Relaxed structures: SiAs2

In SiAs2, every Si atom was replaced by Ga or Ge. Each began in the structure of SiAs2, and the atoms and the lattice relaxed within its symmetry.

SiAs2 (Pa-3), relaxed in r2SCAN (VASP):
{"group": "Pa-3", "cell": {"a": 6.057}, "sites": [["As", "8c", 0.1146, 0.6146, 0.8854], ["Si", "4a", 0, 0, 0]]}

SiAs2 (Pa-3), relaxed in LDA (GPAW):
{"group": "Pa-3", "cell": {"a": 5.993}, "sites": [["As", "8c", 0.116, 0.616, 0.884], ["Si", "4a", 0, 0, 0]]}

GaAs2 (Pa-3), relaxed in r2SCAN (VASP):
{"group": "Pa-3", "cell": {"a": 6.265}, "sites": [["As", "8c", 0.1084, 0.6084, 0.8916], ["Ga", "4a", 0, 0, 0]]}

GaAs2 (Pa-3), relaxed in PBEsol (VASP):
{"group": "Pa-3", "cell": {"a": 6.222}, "sites": [["As", "8c", 0.1106, 0.6106, 0.8894], ["Ga", "4a", 0, 0, 0]]}

GaAs2 (Pa-3), relaxed in LDA (GPAW):
{"group": "Pa-3", "cell": {"a": 6.182}, "sites": [["As", "8c", 0.1105, 0.6105, 0.8895], ["Ga", "4a", 0, 0, 0]]}

GeAs2 (Pa-3), relaxed in LDA (GPAW):
{"group": "Pa-3", "cell": {"a": 6.21}, "sites": [["As", "8c", 0.111, 0.611, 0.889], ["Ge", "4a", 0, 0, 0]]}

GeAs2 (Pa-3), held on the lattice of SiAs2, relaxed in r2SCAN (VASP):
{"group": "Pa-3", "cell": {"a": 6.057}, "sites": [["As", "8c", 0.1122, 0.6122, 0.8878], ["Ge", "4a", 0, 0, 0]]}

GeAs2 (Pa-3), held on the lattice of SiAs2, relaxed in PBEsol (VASP):
{"group": "Pa-3", "cell": {"a": 6.031}, "sites": [["As", "8c", 0.1137, 0.6137, 0.8863], ["Ge", "4a", 0, 0, 0]]}

GeAs2 (Pa-3), held on the lattice of SiAs2, relaxed in LDA (GPAW):
{"group": "Pa-3", "cell": {"a": 5.993}, "sites": [["As", "8c", 0.1136, 0.6136, 0.8864], ["Ge", "4a", 0, 0, 0]]}
